Tetragonal Zr3Fe2Rh from first principles

The starting structure is a calculated one from the Alexandria database (agm003439607).

Method
The geometry is from PBEsol (VASP, 500 eV cutoff) under symmetry constraints. Single-point runs followed with r2SCAN (Quantum ESPRESSO). Values from the machine-learned potential SevenNet-l3i5 follow a separate relaxation.

Computing times, on virtual CPUs of a shared AMD EPYC server
Method | k-points | One run
PBEsol (VASP) | 11×11×4 | not given
TM (VASP) | 11×11×4 | not given
r2SCAN (Quantum ESPRESSO) | 11×11×4 | 11 min on 16 CPUs
SevenNet-l3i5 | n/a | under 1 s on 1 CPU
PBEsol+DMFT (w2dynamics) | 14×14×4 | not given
One run is the wall time to compute the 6-atom cell from scratch, at fixed geometry with those k-points, plus any analysis of its bands, orbitals and charges, which differs between methods. DMFT's k-points and times are for primitive cells, which can have fewer atoms, and one run covers its bands and all the iterations of its loop.

The anisotropy is the energy with the spins across an axis, as a mean over such directions, less that with them along it. Here that axis is the crystal's main axis of symmetry. It is the spin-orbit part alone, with no dipolar or shape energy, for a perfectly ordered crystal at 0 K, from the magnetic force theorem on a finer k-mesh than the one listed (in the first method, 20×20×7). In tests on 17 metals, PBEsol gave the measured sign for 16, but came within a factor of two for only 10. Bulk Zr3Fe2Rh was computed with parallel spins. At its relaxed geometry under PBEsol, the lower of two antiparallel starts ends about 25 meV per magnetic atom higher, and no other order was tried.

Structure
The crystal is tetragonal (P4/mmm). Its primitive cell in extended XYZ format, in Å:
6
Lattice="3.1734 0 0 0 3.1734 0 0 0 9.5348" pbc="T T T"
Fe 1.587 1.587 1.592
Fe 1.587 1.587 7.943
Zr 0 0 0
Zr 0 0 3.085
Zr 0 0 6.45
Rh 1.587 1.587 4.767

Properties
Property | PBEsol | SevenNet-l3i5 | r2SCAN
Formation energy (eV/atom) | −0.425 | −0.416 | n/a
Spin moment per atom (μB) | 0.15 | n/a | 0.26
Volume per atom (Å³) | 16.00 | 16.64 | n/a
Magnetocrystalline anisotropy (positive for an easy axis), in meV/atom | −0.005 | n/a | n/a

It has no band gap in PBEsol, and the states at the Fermi level are mainly Fe d and Zr d. Dynamical mean-field theory (PBEsol+DMFT in w2dynamics; U = 6.6 eV and J = 0.82 eV on Fe d; U = 4.5 eV and J = 0.67 eV on Rh d) describes the paramagnet at 600 K. Such results depend on U and J. The paramagnet is a Fermi liquid. It has a mass enhancement of 1.6 and no large unscreened d moment.

Stability
At 0 K, PBEsol finds no imaginary vibration at the zone centre.